Relaxed structures: InAlPAs

In InAlPAs, every Al atom was replaced by B or Ga. Each began in the structure of InAlPAs, and the atoms and the lattice relaxed within its symmetry.

InAlPAs (Pmm2), relaxed in LAK (VASP):
{"group": "Pmm2", "cell": {"a": 4.111, "b": 4.144, "c": 5.865}, "sites": [["Al", "1c", 0.5, 0, 0.7414], ["As", "1d", 0.5, 0.5, 0.9762], ["In", "1b", 0, 0.5, 0.2597], ["P", "1a", 0, 0, 0.5227]]}

InBPAs (Pmm2), relaxed in LDA (GPAW):
{"group": "Pmm2", "cell": {"a": 3.546, "b": 3.662, "c": 5.606}, "sites": [["As", "1d", 0.5, 0.5, 0.9385], ["B", "1c", 0.5, 0, 0.7406], ["In", "1b", 0, 0.5, 0.2628], ["P", "1a", 0, 0, 0.5581]]}

InBPAs (Pmm2), relaxed in LAK (VASP):
{"group": "Pmm2", "cell": {"a": 3.668, "b": 3.749, "c": 5.737}, "sites": [["As", "1d", 0.5, 0.5, 0.941], ["B", "1c", 0.5, 0, 0.7412], ["In", "1b", 0, 0.5, 0.2612], ["P", "1a", 0, 0, 0.5566]]}

InGaPAs (Pmm2), relaxed in LDA (GPAW):
{"group": "Pmm2", "cell": {"a": 4.027, "b": 4.047, "c": 5.749}, "sites": [["As", "1d", 0.5, 0.5, 0.981], ["Ga", "1c", 0.5, 0, 0.7427], ["In", "1b", 0, 0.5, 0.2588], ["P", "1a", 0, 0, 0.5176]]}

InGaPAs (Pmm2), relaxed in LAK (VASP):
{"group": "Pmm2", "cell": {"a": 4.131, "b": 4.158, "c": 5.898}, "sites": [["As", "1d", 0.5, 0.5, 0.9794], ["Ga", "1c", 0.5, 0, 0.7415], ["In", "1b", 0, 0.5, 0.2598], ["P", "1a", 0, 0, 0.5192]]}

InGaPAs (Pmm2), held on the lattice of InAlPAs, relaxed in r2SCAN (VASP):
{"group": "Pmm2", "cell": {"a": 4.07, "b": 4.098, "c": 5.791}, "sites": [["As", "1d", 0.5, 0.5, 0.9788], ["Ga", "1c", 0.5, 0, 0.7423], ["In", "1b", 0, 0.5, 0.259], ["P", "1a", 0, 0, 0.5199]]}

InGaPAs (Pmm2), held on the lattice of InAlPAs, relaxed in PBEsol (VASP):
{"group": "Pmm2", "cell": {"a": 4.067, "b": 4.094, "c": 5.77}, "sites": [["As", "1d", 0.5, 0.5, 0.979], ["Ga", "1c", 0.5, 0, 0.7419], ["In", "1b", 0, 0.5, 0.2593], ["P", "1a", 0, 0, 0.5198]]}

InGaPAs (Pmm2), held on the lattice of InAlPAs, relaxed in LDA (GPAW):
{"group": "Pmm2", "cell": {"a": 4.033, "b": 4.057, "c": 5.711}, "sites": [["As", "1d", 0.5, 0.5, 0.9808], ["Ga", "1c", 0.5, 0, 0.7427], ["In", "1b", 0, 0.5, 0.2589], ["P", "1a", 0, 0, 0.5176]]}

InGaPAs (Pmm2), held on the lattice of InAlPAs, relaxed in LAK (VASP):
{"group": "Pmm2", "cell": {"a": 4.112, "b": 4.145, "c": 5.865}, "sites": [["As", "1d", 0.5, 0.5, 0.9791], ["Ga", "1c", 0.5, 0, 0.7413], ["In", "1b", 0, 0.5, 0.2603], ["P", "1a", 0, 0, 0.5193]]}
